AgCu3Pt2 (P3m1)

AgCu3Pt2 was built from AgCu3Al2 (P3m1; itself made from Cu by substitution) by replacing Al by Pt.

We optimised the atoms and lattice with plane-wave r2SCAN in our DFT code, keeping the symmetry. For comparison we relaxed it with PBEsol (our DFT code).

Computing times, on virtual CPUs of a shared AMD EPYC server
Method | k-points | One run
r2SCAN (our DFT code) | 14×14×3 | 82 s on 1 CPU
PBEsol (our DFT code) | 14×14×3 | 50 s on 1 CPU
r2SCAN-L (VASP) | 14×14×3 | not given
SCAN (VASP) | 14×14×3 | not given
HSE06 (our DFT code) | 11×11×3 | 70 s on 4 CPUs
sX-LDA (VASP) | 14×14×4 | not given
One run is the wall time to compute the 6-atom cell from scratch, at fixed geometry with those k-points, plus any analysis of its bands, orbitals and charges, which differs between methods. sX-LDA (VASP) takes its exact exchange from every second k-point along each axis.

The plasma energy is the unscreened one, from the bands' slopes on the Fermi surface, which was sampled on a fine grid of its own, and not on the k-mesh. It is not the plasmon's energy, which is shifted by transitions between bands. Among metals that have been measured, Drude fits to optical data mostly come within 10% of such values for simple and noble metals. They are up to about 40% lower for transition metals and their compounds, and lower still for strongly correlated ones. The mean over directions is a root mean square. Spin-orbit coupling can matter with Pt: in tests on metals with 5d elements, it lowered the plasma energy by 5% typically and 17% at most. The resistivity is only the part that phonons cause in a perfect, ordered crystal, by the Boltzmann equation with harmonic phonons and no thermal expansion. In tests, half of 74 compounds measured 1.1 to 2 times r2SCAN's value, or 1.2 to 2.1 times PBEsol's, in part from their defects. A quarter measured more, carbides often several times as much, and a few about a third less than was computed. Spin-orbit coupling is left out, and can matter with Pt: in tests with Ta, W, Re, Ir and Pt, leaving it out put the resistivity 4 to 36% low. The mean over directions is the inverse of the mean conductivity, and is near a polycrystal's value.

The crystal is trigonal (P3m1). Its primitive cell in JSON:
{"lattice_angstrom": [[2.719, 0.0, 0.0], [-1.3595, 2.3547, 0.0], [0.0, 0.0, 12.9871]], "species": ["Pt", "Pt", "Cu", "Cu", "Cu", "Ag"], "fractional": [[0.0, 0.0, 0.0069], [0.0, 0.0, 0.4844], [0.3333, 0.6667, 0.1719], [0.6667, 0.3333, 0.3208], [0.6667, 0.3333, 0.8426], [0.3333, 0.6667, 0.6735]]}

Property | r2SCAN | PBEsol
Formation energy (eV/atom) | −0.077 | −0.059
Volume per atom (Å³) | 13.86 | 13.61
Resistivity from phonons at 300 K (mean over directions), in μΩ cm | 3.63 | 3.30
Drude plasma energy (mean over directions), in eV | 7.06 | 6.95

It has no band gap in r2SCAN. It has none in HSE06 or sX-LDA either.

At 0 K, r2SCAN finds no imaginary vibration in a supercell of 300 atoms.